Relaxed structures: VMoO5

Biaxial strain was applied to VMoO5 in the (001) plane. Positive strain is tensile. The atoms and the rest of the lattice relaxed, so that the only stress is the imposed one.

VMoO5 (P4/n), spin-polarized, relaxed in rev-vdW-DF2 (VASP):
{"group": "P4/n", "origin": 2, "cell": {"a": 6.595, "c": 4.307}, "sites": [["Mo", "2b", 0.25, 0.75, 0.5], ["O", "2c", 0.25, 0.25, 0.2174], ["O", "8g", 0.033, 0.7855, 0.2594], ["V", "2c", 0.25, 0.25, 0.8417]]}

VMoO5 (P4/n), -2.4% biaxial strain in the (001) plane, spin-polarized, relaxed in rev-vdW-DF2 (VASP):
{"group": "P4/n", "origin": 2, "cell": {"a": 6.435, "c": 4.39}, "sites": [["Mo", "2b", 0.25, 0.75, 0.5], ["O", "2c", 0.25, 0.25, 0.2165], ["O", "8g", 0.0347, 0.8095, 0.2608], ["V", "2c", 0.25, 0.25, 0.8484]]}

VMoO5 (P4/n), -2.4% biaxial strain in the (001) plane, spin-polarized, relaxed in LDA (SIESTA) (doubtful):
{"group": "P4/n", "origin": 2, "cell": {"a": 6.405, "c": 4.018}, "sites": [["Mo", "2b", 0.25, 0.75, 0.5], ["O", "2c", 0.25, 0.25, 0.2538], ["O", "8g", 0.0322, 0.8111, 0.2438], ["V", "2c", 0.25, 0.25, 0.8508]]}

VMoO5 (P4/n), -1.2% biaxial strain in the (001) plane, spin-polarized, relaxed in rev-vdW-DF2 (VASP):
{"group": "P4/n", "origin": 2, "cell": {"a": 6.515, "c": 4.349}, "sites": [["Mo", "2b", 0.25, 0.75, 0.5], ["O", "2c", 0.25, 0.25, 0.2168], ["O", "8g", 0.0339, 0.7991, 0.2602], ["V", "2c", 0.25, 0.25, 0.845]]}

VMoO5 (P4/n), +1.2% biaxial strain in the (001) plane, spin-polarized, relaxed in rev-vdW-DF2 (VASP):
{"group": "P4/n", "origin": 2, "cell": {"a": 6.673, "c": 4.257}, "sites": [["Mo", "2b", 0.25, 0.75, 0.5], ["O", "2c", 0.25, 0.25, 0.2182], ["O", "8g", 0.0325, 0.7711, 0.2588], ["V", "2c", 0.25, 0.25, 0.838]]}

VMoO5 (P4/n), +2.4% biaxial strain in the (001) plane, spin-polarized, relaxed in rev-vdW-DF2 (VASP):
{"group": "P4/n", "origin": 2, "cell": {"a": 6.752, "c": 4.174}, "sites": [["Mo", "2b", 0.25, 0.75, 0.5], ["O", "2c", 0.25, 0.25, 0.2218], ["O", "8g", 0.0323, 0.7503, 0.2578], ["V", "2c", 0.25, 0.25, 0.8333]]}

VMoO5 (P4/n), +2.4% biaxial strain in the (001) plane, other dimensions held, spin-polarized, relaxed in rev-vdW-DF2 (VASP):
{"group": "P4/n", "origin": 2, "cell": {"a": 6.752, "c": 4.306}, "sites": [["Mo", "2b", 0.25, 0.75, 0.5], ["O", "2c", 0.25, 0.25, 0.2054], ["O", "8g", 0.0323, 0.7499, 0.2645], ["V", "2c", 0.25, 0.25, 0.8302]]}
